Relaxed structures: WAs2

Films of WAs2 with (010) faces were cut to different thicknesses. Each has the bulk's composition, and bare surfaces. The in-plane lattice was held at the bulk's, and all atoms relaxed.

The (010) surface of WAs2 (C2/m), 4.9 Å film, relaxed in r2SCAN:
18
Lattice="8.5494 -0.012 0 -2.9234 7.1346 0 0 0 16.2995" pbc="T T F"
As 5.109 0.976 6.293
As 0.517 6.147 6.293
As 0.222 1.27 6.473
As 5.404 5.852 6.473
W 4.085 3.291 6.802
W 1.541 3.832 6.802
W 7.055 0.394 8.15
As 2.588 1.831 8.15
As 6.185 2.756 8.15
As -0.559 4.367 8.15
As 3.038 5.292 8.15
W -1.429 6.729 8.15
W 4.085 3.291 9.497
W 1.541 3.832 9.497
As 0.222 1.27 9.827
As 5.404 5.852 9.827
As 5.109 0.976 10.007
As 0.517 6.147 10.007

The (010) surface of WAs2 (C2/m), 4.9 Å film, relaxed in PBEsol:
18
Lattice="8.5524 0.0006 0 -2.9139 7.0914 0 0 0 16.2995" pbc="T T F"
As 5.127 0.998 6.333
As 0.511 6.094 6.333
As 0.274 1.379 6.548
As 5.365 5.713 6.548
W 4.112 3.316 6.76
W 1.527 3.776 6.76
W 7.074 0.397 8.15
As 2.629 1.841 8.15
As 6.17 2.762 8.15
As -0.532 4.33 8.15
As 3.01 5.251 8.15
W -1.436 6.695 8.15
W 4.112 3.316 9.54
W 1.527 3.776 9.54
As 0.274 1.379 9.752
As 5.365 5.713 9.752
As 5.127 0.998 9.967
As 0.511 6.094 9.967

The (010) surface of WAs2 (C2/m), 6.6 Å film, relaxed in r2SCAN:
24
Lattice="8.5494 -0.012 0 -2.9234 7.1346 0 0 0 17.9493" pbc="T T F"
As 5.135 0.982 6.359
As 0.491 6.141 6.359
As 0.324 1.507 6.533
As 5.302 5.616 6.533
W 4.129 3.338 6.72
W 1.497 3.784 6.72
W 7.105 0.333 8.128
As 6.162 2.744 8.102
As -0.536 4.379 8.102
W -1.479 6.789 8.128
As 2.585 2.021 8.22
As 3.041 5.101 8.22
As 0.228 1.54 9.729
As 5.398 5.583 9.729
As 5.2 0.805 9.848
W 4.257 3.216 9.821
W 1.369 3.907 9.821
As 0.426 6.317 9.848
W 7.234 0.211 11.229
W -1.608 6.912 11.229
As 2.489 2.055 11.416
As 3.137 5.068 11.416
As 6.227 2.567 11.59
As -0.601 4.555 11.59

The (010) surface of WAs2 (C2/m), 6.6 Å film, relaxed in PBEsol:
24
Lattice="8.5524 0.0006 0 -2.9139 7.0914 0 0 0 17.9493" pbc="T T F"
As 5.137 0.974 6.402
As 0.502 6.118 6.402
As 0.317 1.51 6.561
As 5.321 5.582 6.561
W 4.134 3.323 6.745
W 1.505 3.769 6.745
W 7.112 0.341 8.136
As 6.169 2.741 8.115
As -0.53 4.351 8.115
W -1.474 6.751 8.136
As 2.598 1.994 8.234
As 3.04 5.098 8.234
As 0.221 1.552 9.715
As 5.417 5.54 9.715
As 5.203 0.805 9.834
W 4.259 3.206 9.813
W 1.379 3.886 9.813
As 0.435 6.287 9.834
W 7.238 0.224 11.204
W -1.599 6.868 11.204
As 2.502 2.036 11.388
As 3.137 5.056 11.388
As 6.235 2.573 11.547
As -0.597 4.519 11.547

The (010) surface of WAs2 (C2/m), 8.2 Å film, relaxed in r2SCAN:
30
Lattice="8.5494 -0.012 0 -2.9234 7.1346 0 0 0 19.5991" pbc="T T F"
As 5.135 0.985 6.321
As 0.491 6.138 6.321
As 0.326 1.492 6.536
As 5.3 5.63 6.536
W 4.124 3.335 6.691
W 1.502 3.788 6.691
W 7.1 0.353 8.115
As 6.165 2.755 8.072
As -0.539 4.368 8.072
W -1.474 6.769 8.115
As 2.573 2.015 8.184
As 3.053 5.107 8.184
As 5.194 0.81 9.8
As 0.2 1.435 9.8
W 4.247 3.252 9.8
W 1.379 3.871 9.8
As 5.426 5.688 9.8
As 0.432 6.312 9.8
As 2.573 2.015 11.415
As 3.053 5.107 11.415
W 7.1 0.353 11.484
As 6.165 2.755 11.527
As -0.539 4.368 11.527
W -1.474 6.769 11.484
W 4.124 3.335 12.908
W 1.502 3.788 12.908
As 0.326 1.492 13.063
As 5.3 5.63 13.063
As 5.135 0.985 13.278
As 0.491 6.138 13.278

The (010) surface of WAs2 (C2/m), 8.2 Å film, relaxed in PBEsol:
30
Lattice="8.5524 0.0006 0 -2.9139 7.0914 0 0 0 19.5991" pbc="T T F"
As 5.139 0.978 6.375
As 0.5 6.114 6.375
As 0.316 1.494 6.583
As 5.322 5.598 6.583
W 4.13 3.323 6.72
W 1.508 3.769 6.72
W 7.105 0.362 8.145
As 6.166 2.757 8.098
As -0.528 4.335 8.098
W -1.466 6.73 8.145
As 2.593 1.987 8.202
As 3.046 5.105 8.202
As 5.193 0.821 9.8
As 0.215 1.445 9.8
W 4.239 3.242 9.8
W 1.4 3.85 9.8
As 5.424 5.647 9.8
As 0.446 6.271 9.8
As 2.593 1.987 11.398
As 3.046 5.105 11.398
W 7.105 0.362 11.454
As 6.166 2.757 11.501
As -0.528 4.335 11.501
W -1.466 6.73 11.454
W 4.13 3.323 12.879
W 1.508 3.769 12.879
As 0.316 1.494 13.017
As 5.322 5.598 13.017
As 5.139 0.978 13.224
As 0.5 6.114 13.224

The (010) surface of WAs2 (C2/m), 9.9 Å film, relaxed in r2SCAN:
36
Lattice="8.5494 -0.012 0 -2.9234 7.1346 0 0 0 21.2488" pbc="T T F"
As 5.134 0.991 6.309
As 0.492 6.131 6.309
As 0.335 1.503 6.518
As 5.291 5.62 6.518
W 4.12 3.333 6.699
W 1.506 3.79 6.699
As 6.173 2.75 8.049
As -0.548 4.372 8.049
W 7.113 0.354 8.076
W -1.487 6.769 8.076
As 2.568 2.01 8.196
As 3.058 5.112 8.196
As 5.197 0.803 9.769
As 0.202 1.436 9.775
W 4.267 3.234 9.771
W 1.359 3.889 9.771
As 5.424 5.687 9.775
As 0.429 6.319 9.769
W 7.096 0.315 11.478
As 2.611 2.125 11.474
As 6.166 2.746 11.479
As -0.54 4.376 11.479
As 3.015 4.997 11.474
W -1.47 6.807 11.478
As 0.245 1.551 13.053
As 5.381 5.572 13.053
As 5.189 0.799 13.2
W 4.25 3.196 13.173
W 1.376 3.927 13.173
As 0.437 6.324 13.2
W 7.242 0.216 14.55
W -1.616 6.906 14.55
As 2.478 2.058 14.731
As 3.148 5.064 14.731
As 6.228 2.558 14.94
As -0.602 4.565 14.94

The (010) surface of WAs2 (C2/m), 9.9 Å film, relaxed in PBEsol:
36
Lattice="8.5524 0.0006 0 -2.9139 7.0914 0 0 0 21.2488" pbc="T T F"
As 5.137 0.981 6.378
As 0.502 6.111 6.378
As 0.325 1.504 6.575
As 5.313 5.588 6.575
W 4.125 3.32 6.744
W 1.514 3.772 6.744
W 7.116 0.36 8.12
As 6.176 2.752 8.087
As -0.537 4.34 8.087
W -1.477 6.732 8.12
As 2.588 1.983 8.228
As 3.051 5.109 8.228
As 5.197 0.809 9.784
As 0.212 1.449 9.782
W 4.264 3.225 9.794
W 1.374 3.867 9.794
As 5.426 5.643 9.782
As 0.441 6.283 9.784
W 7.108 0.322 11.454
As 2.607 2.097 11.466
As 6.174 2.737 11.465
As -0.536 4.355 11.465
As 3.032 4.995 11.466
W -1.469 6.77 11.454
As 0.231 1.563 13.021
As 5.407 5.529 13.021
W 4.256 3.187 13.129
W 1.383 3.905 13.129
As 5.196 0.795 13.161
As 0.443 6.297 13.161
W 7.247 0.226 14.505
W -1.609 6.866 14.505
As 2.494 2.042 14.674
As 3.144 5.05 14.674
As 6.235 2.566 14.871
As -0.596 4.526 14.871
